Relaxed structures: SnSi5C6

Hydrostatic pressure was applied to SnSi5C6. The atoms and the lattice relaxed at each pressure.

SnSi5C6 (C2), relaxed in LDA (VASP):
{"group": "C2", "cell": {"a": 9.933, "b": 4.454, "c": 6.291, "beta": 108.32}, "sites": [["C", "4c", 0.0028, 0.0259, 0.2724], ["C", "4c", 0.1668, 0.5051, 0.5816], ["C", "4c", 0.183, 0.4691, 0.0925], ["Si", "2b", 0, 0.7568, 0.5], ["Si", "4c", 0.1665, 0.2472, 0.8275], ["Si", "4c", 0.1704, 0.2505, 0.341], ["Sn", "2a", 0, 0.7476, 0]]}

SnSi5C6 (C2), at 5 GPa, relaxed in r2SCAN (VASP):
{"group": "C2", "cell": {"a": 9.896, "b": 4.437, "c": 6.267, "beta": 108.32}, "sites": [["C", "4c", 0.0028, 0.0255, 0.272], ["C", "4c", 0.1669, 0.505, 0.5817], ["C", "4c", 0.1828, 0.4696, 0.0924], ["Si", "2b", 0, 0.7569, 0.5], ["Si", "4c", 0.1665, 0.2471, 0.8276], ["Si", "4c", 0.1703, 0.2505, 0.3408], ["Sn", "2a", 0, 0.7475, 0]]}

SnSi5C6 (C2), at 5 GPa, relaxed in PBEsol (GPAW):
{"group": "C2", "cell": {"a": 9.906, "b": 4.442, "c": 6.272, "beta": 108.32}, "sites": [["C", "4c", 0.0027, 0.0247, 0.2715], ["C", "4c", 0.1667, 0.505, 0.5817], ["C", "4c", 0.1824, 0.4703, 0.092], ["Si", "2b", 0, 0.756, 0.5], ["Si", "4c", 0.1665, 0.2476, 0.8275], ["Si", "4c", 0.1703, 0.2506, 0.3408], ["Sn", "2a", 0, 0.7476, 0]]}

SnSi5C6 (C2), at 5 GPa, relaxed in LDA (VASP):
{"group": "C2", "cell": {"a": 9.858, "b": 4.421, "c": 6.243, "beta": 108.31}, "sites": [["C", "4c", 0.0029, 0.0261, 0.2726], ["C", "4c", 0.1667, 0.5052, 0.5816], ["C", "4c", 0.1832, 0.4688, 0.0925], ["Si", "2b", 0, 0.7564, 0.5], ["Si", "4c", 0.1664, 0.2475, 0.8273], ["Si", "4c", 0.1705, 0.2506, 0.3411], ["Sn", "2a", 0, 0.7474, 0]]}

SnSi5C6 (C2), at 10 GPa, relaxed in r2SCAN (VASP):
{"group": "C2", "cell": {"a": 9.827, "b": 4.407, "c": 6.223, "beta": 108.31}, "sites": [["C", "4c", 0.0029, 0.0256, 0.2721], ["C", "4c", 0.1667, 0.5051, 0.5817], ["C", "4c", 0.1829, 0.4693, 0.0924], ["Si", "2b", 0, 0.7566, 0.5], ["Si", "4c", 0.1664, 0.2474, 0.8275], ["Si", "4c", 0.1704, 0.2506, 0.3409], ["Sn", "2a", 0, 0.7474, 0]]}

SnSi5C6 (C2), at 10 GPa, relaxed in PBEsol (GPAW):
{"group": "C2", "cell": {"a": 9.835, "b": 4.41, "c": 6.228, "beta": 108.32}, "sites": [["C", "4c", 0.0028, 0.0249, 0.2716], ["C", "4c", 0.1666, 0.5051, 0.5817], ["C", "4c", 0.1825, 0.47, 0.0921], ["Si", "2b", 0, 0.7557, 0.5], ["Si", "4c", 0.1665, 0.2478, 0.8274], ["Si", "4c", 0.1704, 0.2506, 0.341], ["Sn", "2a", 0, 0.7474, 0]]}

SnSi5C6 (C2), at 10 GPa, relaxed in LDA (VASP):
{"group": "C2", "cell": {"a": 9.79, "b": 4.391, "c": 6.199, "beta": 108.3}, "sites": [["C", "4c", 0.0029, 0.0262, 0.2727], ["C", "4c", 0.1666, 0.5053, 0.5816], ["C", "4c", 0.1834, 0.4685, 0.0925], ["Si", "2b", 0, 0.7561, 0.5], ["Si", "4c", 0.1664, 0.2477, 0.8272], ["Si", "4c", 0.1705, 0.2506, 0.3413], ["Sn", "2a", 0, 0.7472, 0]]}

SnSi5C6 (C2), at 15 GPa, relaxed in r2SCAN (VASP):
{"group": "C2", "cell": {"a": 9.763, "b": 4.378, "c": 6.183, "beta": 108.31}, "sites": [["C", "4c", 0.0029, 0.0258, 0.2722], ["C", "4c", 0.1666, 0.5052, 0.5816], ["C", "4c", 0.1831, 0.4691, 0.0924], ["Si", "2b", 0, 0.7563, 0.5], ["Si", "4c", 0.1664, 0.2476, 0.8274], ["Si", "4c", 0.1705, 0.2506, 0.341], ["Sn", "2a", 0, 0.7472, 0]]}

SnSi5C6 (C2), at 15 GPa, relaxed in PBEsol (GPAW):
{"group": "C2", "cell": {"a": 9.771, "b": 4.382, "c": 6.186, "beta": 108.31}, "sites": [["C", "4c", 0.0028, 0.025, 0.2717], ["C", "4c", 0.1665, 0.5052, 0.5817], ["C", "4c", 0.1827, 0.4698, 0.0921], ["Si", "2b", 0, 0.7554, 0.5], ["Si", "4c", 0.1664, 0.248, 0.8273], ["Si", "4c", 0.1704, 0.2507, 0.3411], ["Sn", "2a", 0, 0.7472, 0]]}

SnSi5C6 (C2), at 15 GPa, relaxed in LDA (VASP):
{"group": "C2", "cell": {"a": 9.727, "b": 4.363, "c": 6.159, "beta": 108.3}, "sites": [["C", "4c", 0.003, 0.0264, 0.2728], ["C", "4c", 0.1665, 0.5054, 0.5816], ["C", "4c", 0.1836, 0.4682, 0.0925], ["Si", "2b", 0, 0.7558, 0.5], ["Si", "4c", 0.1664, 0.2479, 0.827], ["Si", "4c", 0.1706, 0.2507, 0.3414], ["Sn", "2a", 0, 0.747, 0]]}

SnSi5C6 (C2), at 20 GPa, relaxed in r2SCAN (VASP):
{"group": "C2", "cell": {"a": 9.704, "b": 4.352, "c": 6.145, "beta": 108.3}, "sites": [["C", "4c", 0.003, 0.0259, 0.2723], ["C", "4c", 0.1665, 0.5052, 0.5816], ["C", "4c", 0.1832, 0.4689, 0.0924], ["Si", "2b", 0, 0.756, 0.5], ["Si", "4c", 0.1664, 0.2478, 0.8272], ["Si", "4c", 0.1705, 0.2507, 0.3412], ["Sn", "2a", 0, 0.7471, 0]]}

SnSi5C6 (C2), at 20 GPa, relaxed in PBEsol (GPAW):
{"group": "C2", "cell": {"a": 9.711, "b": 4.355, "c": 6.148, "beta": 108.31}, "sites": [["C", "4c", 0.0029, 0.0251, 0.2718], ["C", "4c", 0.1664, 0.5053, 0.5817], ["C", "4c", 0.1828, 0.4696, 0.0921], ["Si", "2b", 0, 0.7552, 0.5], ["Si", "4c", 0.1664, 0.2482, 0.8271], ["Si", "4c", 0.1705, 0.2507, 0.3412], ["Sn", "2a", 0, 0.747, 0]]}

SnSi5C6 (C2), at 20 GPa, relaxed in LDA (VASP):
{"group": "C2", "cell": {"a": 9.668, "b": 4.337, "c": 6.122, "beta": 108.29}, "sites": [["C", "4c", 0.0031, 0.0266, 0.273], ["C", "4c", 0.1664, 0.5055, 0.5815], ["C", "4c", 0.1837, 0.4679, 0.0926], ["Si", "2b", 0, 0.7556, 0.5], ["Si", "4c", 0.1664, 0.2481, 0.8269], ["Si", "4c", 0.1707, 0.2507, 0.3415], ["Sn", "2a", 0, 0.7468, 0]]}
